Hexagonal TaTiN2 from first principles

This crystal was derived from TaVN2 (P-6; itself made from TaN by substitution) by replacing V by Ti.

We optimised the atoms and lattice with plane-wave PBEsol in VASP, keeping the symmetry. For comparison we relaxed it with the machine-learned potential PET-OMAD-S.

Computing times, on virtual CPUs of a shared server
Method | k-points | One run
PBEsol (VASP) | 7×7×6 | 4.7 min on 1 CPU
PET-OMAD-S | n/a | under 1 s on 1 CPU
One run is the wall time to compute the 12-atom cell from scratch, at fixed geometry with those k-points, plus any analysis of its bands, orbitals and charges, which differs between methods.

The density of states is a broadened average over interpolated bands, and can be 20% or more from the value at the Fermi level itself.

The crystal is hexagonal (P-6). Its primitive cell in POSCAR format:
TaTiN2
1.0
4.4308 2.5581 0
-4.4308 2.5581 0
0 0 5.7393
N Ti Ta
6 3 3
Direct
0.388 0.0006 0.7523
0.6127 0.612 0.7523
0.9994 0.3873 0.7523
0.388 0.0006 0.2477
0.6127 0.612 0.2477
0.9994 0.3873 0.2477
0 0 0.7458
0.6667 0.3333 0
0 0 0.2542
0.3333 0.6667 0
0.3333 0.6667 0.5
0.6667 0.3333 0.5

Formation energy (eV/atom): PBEsol gives −1.491, PET-OMAD-S gives −1.487
Volume per atom (Å³): PBEsol gives 10.84, PET-OMAD-S gives 10.81
Bulk modulus (GPa): PET-OMAD-S gives 270
Density of states within 0.4 eV of E_F (states/eV per atom): PBEsol gives 0.38

It has no band gap in PBEsol, and the states at the Fermi level are mainly Ti d and Ta d.

At 0 K, PET-OMAD-S finds no imaginary vibration in a supercell of 48 atoms.